Relaxed structures: WV3O8

Biaxial strain was applied to WV3O8 in the (001) plane. Positive strain is tensile. Indices refer to the conventional cell of the ordered crystal (Cmmm). On the tetragonal axes of the simpler crystal in which V and W aren't told apart, (001) is of the type {001}. The atoms and the rest of the lattice relaxed, so that the only stress is the imposed one.

WV3O8 (Cmmm), spin-polarized, unstable to distortion according to a learned potential, relaxed in r2SCAN (VASP):
{"group": "Cmmm", "cell": {"a": 6.475, "b": 6.567, "c": 5.842}, "sites": [["O", "4g", 0.201, 0.5, 0], ["O", "4h", 0.2042, 0.5, 0.5], ["O", "8n", 0, 0.2002, 0.2418], ["V", "2d", 0, 0, 0.5], ["V", "4l", 0, 0.5, 0.2633], ["W", "2a", 0, 0, 0]]}

WV3O8 (Cmmm), -2% biaxial strain in the (001) plane, spin-polarized, relaxed in r2SCAN (VASP):
{"group": "Cmmm", "cell": {"a": 6.345, "b": 6.435, "c": 5.941}, "sites": [["O", "4g", 0.1981, 0.5, 0], ["O", "4h", 0.2038, 0.5, 0.5], ["O", "8n", 0, 0.1999, 0.2415], ["V", "2d", 0, 0, 0.5], ["V", "4l", 0, 0.5, 0.2641], ["W", "2a", 0, 0, 0]]}

WV3O8 (Cmmm), -2% biaxial strain in the (001) plane, spin-polarized, relaxed in PBEsol (VASP):
{"group": "Cmmm", "cell": {"a": 6.345, "b": 6.435, "c": 5.837}, "sites": [["O", "4g", 0.1966, 0.5, 0], ["O", "4h", 0.2042, 0.5, 0.5], ["O", "8n", 0, 0.2024, 0.2461], ["V", "2d", 0, 0, 0.5], ["V", "4l", 0, 0.5, 0.265], ["W", "2a", 0, 0, 0]]}

WV3O8 (Cmmm), -1% biaxial strain in the (001) plane, spin-polarized, relaxed in r2SCAN (VASP):
{"group": "Cmmm", "cell": {"a": 6.41, "b": 6.501, "c": 5.889}, "sites": [["O", "4g", 0.1996, 0.5, 0], ["O", "4h", 0.2041, 0.5, 0.5], ["O", "8n", 0, 0.2001, 0.2417], ["V", "2d", 0, 0, 0.5], ["V", "4l", 0, 0.5, 0.2637], ["W", "2a", 0, 0, 0]]}

WV3O8 (Cmmm), -1% biaxial strain in the (001) plane, spin-polarized, relaxed in PBEsol (VASP):
{"group": "Cmmm", "cell": {"a": 6.409, "b": 6.5, "c": 5.775}, "sites": [["O", "4g", 0.1983, 0.5, 0], ["O", "4h", 0.2047, 0.5, 0.5], ["O", "8n", 0, 0.2032, 0.2468], ["V", "2d", 0, 0, 0.5], ["V", "4l", 0, 0.5, 0.2645], ["W", "2a", 0, 0, 0]]}

WV3O8 (Cmmm), +1% biaxial strain in the (001) plane, spin-polarized, relaxed in r2SCAN (VASP):
{"group": "Cmmm", "cell": {"a": 6.539, "b": 6.632, "c": 5.8}, "sites": [["O", "4g", 0.2022, 0.5, 0], ["O", "4h", 0.2042, 0.5, 0.5], ["O", "8n", 0, 0.2001, 0.2419], ["V", "2d", 0, 0, 0.5], ["V", "4l", 0, 0.5, 0.2629], ["W", "2a", 0, 0, 0]]}

WV3O8 (Cmmm), +1% biaxial strain in the (001) plane, spin-polarized, relaxed in PBEsol (VASP):
{"group": "Cmmm", "cell": {"a": 6.539, "b": 6.632, "c": 5.664}, "sites": [["O", "4g", 0.2012, 0.5, 0], ["O", "4h", 0.2052, 0.5, 0.5], ["O", "8n", 0, 0.2046, 0.2477], ["V", "2d", 0, 0, 0.5], ["V", "4l", 0, 0.5, 0.2636], ["W", "2a", 0, 0, 0]]}

WV3O8 (Cmmm), +2% biaxial strain in the (001) plane, spin-polarized, relaxed in r2SCAN (VASP):
{"group": "Cmmm", "cell": {"a": 6.604, "b": 6.698, "c": 5.762}, "sites": [["O", "4g", 0.2033, 0.5, 0], ["O", "4h", 0.2039, 0.5, 0.5], ["O", "8n", 0, 0.1998, 0.242], ["V", "2d", 0, 0, 0.5], ["V", "4l", 0, 0.5, 0.2624], ["W", "2a", 0, 0, 0]]}

WV3O8 (Cmmm), +2% biaxial strain in the (001) plane, spin-polarized, relaxed in PBEsol (VASP):
{"group": "Cmmm", "cell": {"a": 6.604, "b": 6.697, "c": 5.612}, "sites": [["O", "4g", 0.2026, 0.5, 0], ["O", "4h", 0.2053, 0.5, 0.5], ["O", "8n", 0, 0.2051, 0.248], ["V", "2d", 0, 0, 0.5], ["V", "4l", 0, 0.5, 0.2632], ["W", "2a", 0, 0, 0]]}

WV3O8 (Cmmm), +2% biaxial strain in the (001) plane, other dimensions held, spin-polarized, relaxed in r2SCAN (VASP):
{"group": "Cmmm", "cell": {"a": 6.604, "b": 6.698, "c": 5.842}, "sites": [["O", "4g", 0.2028, 0.5, 0], ["O", "4h", 0.2032, 0.5, 0.5], ["O", "8n", 0, 0.1986, 0.2409], ["V", "2d", 0, 0, 0.5], ["V", "4l", 0, 0.5, 0.2626], ["W", "2a", 0, 0, 0]]}

WV3O8 (Cmmm), +2% biaxial strain in the (001) plane, other dimensions held, spin-polarized, relaxed in PBEsol (VASP):
{"group": "Cmmm", "cell": {"a": 6.604, "b": 6.697, "c": 5.716}, "sites": [["O", "4g", 0.2016, 0.5, 0], ["O", "4h", 0.2036, 0.5, 0.5], ["O", "8n", 0, 0.2022, 0.2463], ["V", "2d", 0, 0, 0.5], ["V", "4l", 0, 0.5, 0.2633], ["W", "2a", 0, 0, 0]]}
